Relaxed structures: Ta3CN2

Films of Ta3CN2 with (010) faces were cut to different thicknesses. Each has the bulk's composition, and bare surfaces. Indices refer to the conventional cell of the ordered crystal (Amm2). On the hexagonal axes of the simpler crystal in which C and N aren't told apart, (010) is of the type {10-10}. The in-plane lattice was held at the bulk's, and all atoms relaxed.

Ta3CN2 (Amm2), relaxed in PBEsol (VASP):
{"group": "Amm2", "cell": {"a": 5.826, "b": 9.005, "c": 5.256}, "sites": [["C", "4e", 0.5, 0.1968, 0.1989], ["N", "2a", 0, 0, 0.6113], ["N", "2b", 0.5, 0, 0.606], ["N", "4d", 0, 0.1953, 0.1953], ["Ta", "2a", 0, 0, 0.9995], ["Ta", "2b", 0.5, 0, 0.9932], ["Ta", "8f", 0.253, 0.1671, 0.5004]]}

The (010) surface of Ta3CN2 (Amm2), 4.5 Å film, relaxed in PBEsol (VASP):
12
Lattice="5.2556 0 0 0 5.8262 0 0 0 16.5448" pbc="T T F"
C 1.551 2.913 6.502
N 1.475 0 6.606
Ta 0.169 1.475 6.903
Ta 0.169 4.351 6.903
Ta 2.552 0 8.272
N 4.559 0 8.272
Ta 2.573 2.913 8.272
N 4.61 2.913 8.272
Ta 0.169 1.475 9.642
Ta 0.169 4.351 9.642
N 1.475 0 9.938
C 1.551 2.913 10.043

The (010) surface of Ta3CN2 (Amm2), 9.0 Å film, relaxed in PBEsol (VASP):
24
Lattice="5.2556 0 0 0 5.8262 0 0 0 21.0473" pbc="T T F"
C 1.59 2.913 6.487
N 1.53 0 6.579
Ta 0.265 1.469 6.89
Ta 0.265 4.357 6.89
N 4.64 2.913 8.221
Ta 2.588 0 8.288
N 4.621 0 8.25
Ta 2.595 2.913 8.32
Ta 5.193 1.468 9.767
Ta 5.193 4.359 9.767
N 1.549 0 10.039
C 1.505 2.913 10.082
N 4.177 0 11.008
C 4.133 2.913 10.965
Ta 2.565 1.468 11.28
Ta 2.565 4.359 11.28
Ta 5.223 2.913 12.727
N 1.993 0 12.797
Ta 5.216 0 12.759
N 2.013 2.913 12.826
Ta 2.893 1.469 14.157
Ta 2.893 4.357 14.157
N 4.158 0 14.468
C 4.218 2.913 14.561

The (010) surface of Ta3CN2 (Amm2), 13.5 Å film, relaxed in PBEsol (VASP):
36
Lattice="5.2556 0 0 0 5.8262 0 0 0 25.5499" pbc="T T F"
C 1.58 2.913 6.457
N 1.529 0 6.58
Ta 0.272 1.471 6.901
Ta 0.272 4.355 6.901
N 4.66 2.913 8.238
Ta 2.609 0 8.276
N 4.641 0 8.266
Ta 2.611 2.913 8.283
Ta 5.218 1.469 9.778
Ta 5.218 4.357 9.778
N 1.579 0 10.027
C 1.552 2.913 10.05
N 4.194 0 11.014
C 4.17 2.913 10.997
Ta 2.595 1.475 11.271
Ta 2.595 4.352 11.271
N 2.008 0 12.775
Ta 5.228 0 12.775
N 2.034 2.913 12.775
Ta 5.255 2.913 12.775
Ta 2.595 1.475 14.279
Ta 2.595 4.352 14.279
N 4.194 0 14.536
C 4.17 2.913 14.553
N 1.579 0 15.523
C 1.552 2.913 15.499
Ta 5.218 1.469 15.772
Ta 5.218 4.357 15.772
Ta 2.609 0 17.273
N 4.641 0 17.284
Ta 2.611 2.913 17.267
N 4.66 2.913 17.312
Ta 0.272 1.471 18.649
Ta 0.272 4.355 18.649
N 1.529 0 18.97
C 1.58 2.913 19.093
